Relaxed structures: Ca2FeSbO6

Hydrostatic pressure was applied to Ca2FeSbO6. The atoms and the lattice relaxed at each pressure.

Ca2FeSbO6 (P21/m), at 1.5 GPa, spin-polarized, not the ground state, relaxed in PBE (VASP):
{"group": "P2_1/m", "cell": {"a": 5.491, "b": 7.733, "c": 5.643, "beta": 90.67}, "sites": [["Ca", "2e", 0.0027, 0.75, 0.9573], ["Ca", "2e", 0.4805, 0.75, 0.4329], ["Fe", "2b", 0.5, 0, 0], ["O", "2e", 0.1067, 0.25, 0.4646], ["O", "2e", 0.4217, 0.25, 0.9754], ["O", "4f", 0.1915, 0.5505, 0.2104], ["O", "4f", 0.2947, 0.5489, 0.6991], ["Sb", "2c", 0, 0, 0.5]]}

Ca2FeSbO6 (P21/m), at 3 GPa, spin-polarized, not the ground state, relaxed in PBE (VASP):
{"group": "P2_1/m", "cell": {"a": 5.473, "b": 7.701, "c": 5.622, "beta": 90.86}, "sites": [["Ca", "2e", 0.0019, 0.75, 0.9573], ["Ca", "2e", 0.48, 0.75, 0.4326], ["Fe", "2b", 0.5, 0, 0], ["O", "2e", 0.107, 0.25, 0.4648], ["O", "2e", 0.4227, 0.25, 0.9757], ["O", "4f", 0.1908, 0.5504, 0.2103], ["O", "4f", 0.296, 0.5489, 0.6996], ["Sb", "2c", 0, 0, 0.5]]}

Ca2FeSbO6 (P21/m), at 4.5 GPa, spin-polarized, not the ground state, relaxed in PBE (VASP):
{"group": "P2_1/m", "cell": {"a": 5.456, "b": 7.675, "c": 5.603, "beta": 90.92}, "sites": [["Ca", "2e", 0.0017, 0.75, 0.9571], ["Ca", "2e", 0.4798, 0.75, 0.4323], ["Fe", "2b", 0.5, 0, 0], ["O", "2e", 0.1074, 0.25, 0.465], ["O", "2e", 0.4228, 0.25, 0.9761], ["O", "4f", 0.1905, 0.5504, 0.2098], ["O", "4f", 0.2967, 0.549, 0.6998], ["Sb", "2c", 0, 0, 0.5]]}
